TiMo2NbO8 (Pmmm)

TiMo2NbO8 was derived from TiV2NbO8 (Pmmm; itself made from VO2 by substitution) by replacing V by Mo.

Method
We optimised the atoms and lattice with plane-wave PBE in VASP, keeping the symmetry. For comparison we relaxed it with the machine-learned potential PET-OMat-S.

Computing times, on virtual CPUs of a shared server
Method | k-points | One run
PBE (VASP) | 11×5×5 | 3 min on 8 CPUs
PET-OMat-S | n/a | under 1 s on 1 CPU
One run is the wall time to compute the 12-atom cell from scratch, at fixed geometry with those k-points, plus any analysis of its bands, orbitals and charges, which differs between methods.

A machine-learned potential finds that this structure, once disturbed, distorts and gains at least 5 meV per atom. The density of states is a broadened average over interpolated bands, and can be 20% or more from the value at the Fermi level itself. PBE often misses the gap of magnetic compounds like this one. The spins were started parallel, and another order may lie lower.

Properties
Property | Method and value
Formation energy (eV/atom) | PBE gives −2.311
Spin moment per atom (μB) | PBE gives 0.04
Volume per atom (Å³) | PBE gives 11.30, PET-OMat-S gives 11.88
Bulk modulus (GPa) | PET-OMat-S gives 202
Density of states within 0.4 eV of E_F (states/eV per atom) | PBE gives 0.54

It has no band gap in PBE.

Stability
At 0 K, PET-OMat-S finds it unstable, with imaginary vibration at the zone centre (down to 154i cm⁻¹).

Structure
The crystal is orthorhombic, Pmmm (No. 47), with a = 2.869 Å, b = 6.823 Å, c = 6.928 Å. Its sites are O 2m (0, 0.301, 0), 2t (1/2, 1/2, 0.290), 2n (0, 0.212, 1/2), 2s (1/2, 0, 0.212); Ti 1f (1/2, 1/2, 0); Mo 1g (0, 1/2, 1/2), 1d (1/2, 0, 1/2); Nb 1a (0, 0, 0).